Computed properties of WTaCN (P-3m1)

This crystal was modelled from WMoCN (P-3m1; itself made from MoN by substitution) by replacing Mo by Ta.

VASP relaxed the cell in r2SCAN, with PBE PAW potentials (C, N, Ta_pv, W_sv), a 520 eV cutoff, Gaussian smearing of 0.1 eV. That geometry also served for BLYP (Quantum ESPRESSO). A copy was also relaxed with PBE (VASP) and the machine-learned potential PET-OMat-S.

Computing times, on virtual CPUs of a shared server
Method | k-points | One run
r2SCAN (VASP) | 14×14×3 | not given
r2SCAN (GPAW) | 14×14×3 | 2.1 min on 8 CPUs
PBE (VASP) | 14×14×3 | not given
BLYP (Quantum ESPRESSO) | 14×14×3 | not given
PET-OMat-S | n/a | under 1 s on 1 CPU
One run is the wall time to compute the 8-atom cell from scratch, at fixed geometry with those k-points, plus any analysis of its bands, orbitals and charges, which differs between methods.

The density of states is a broadened average over interpolated bands, and can be 20% or more from the value at the Fermi level itself. The formation energy's elemental references include diamond-cubic C.

Property | r2SCAN | PBE | PET-OMat-S | BLYP
Formation energy (eV/atom) | −0.479 | −0.404 | −0.454 | n/a
Volume per atom (Å³) | 10.76 | 10.87 | 10.83 | n/a
Bulk modulus (GPa) | n/a | n/a | 352 | n/a
Density of states within 0.4 eV of E_F (states/eV per atom) | 0.30 | 0.34 | n/a | 0.36

It has no band gap in r2SCAN, and the states at the Fermi level are mainly W d and Ta d.

At 0 K, PET-OMat-S finds it unstable, with imaginary vibration in a supercell of 32 atoms (down to 92i cm⁻¹).

data_WTaCN
_symmetry_space_group_name_H-M 'P-3m1'
_symmetry_Int_Tables_number 164
_cell_length_a 2.935
_cell_length_b 2.935
_cell_length_c 11.544
_cell_angle_alpha 90
_cell_angle_beta 90
_cell_angle_gamma 120
loop_
_atom_site_label
_atom_site_fract_x
_atom_site_fract_y
_atom_site_fract_z
C1 0.6667 0.3333 0.3777
N1 0.6667 0.3333 0.1226
Ta1 0 0 0.2506
W1 0 0 0.5
W2 0 0 0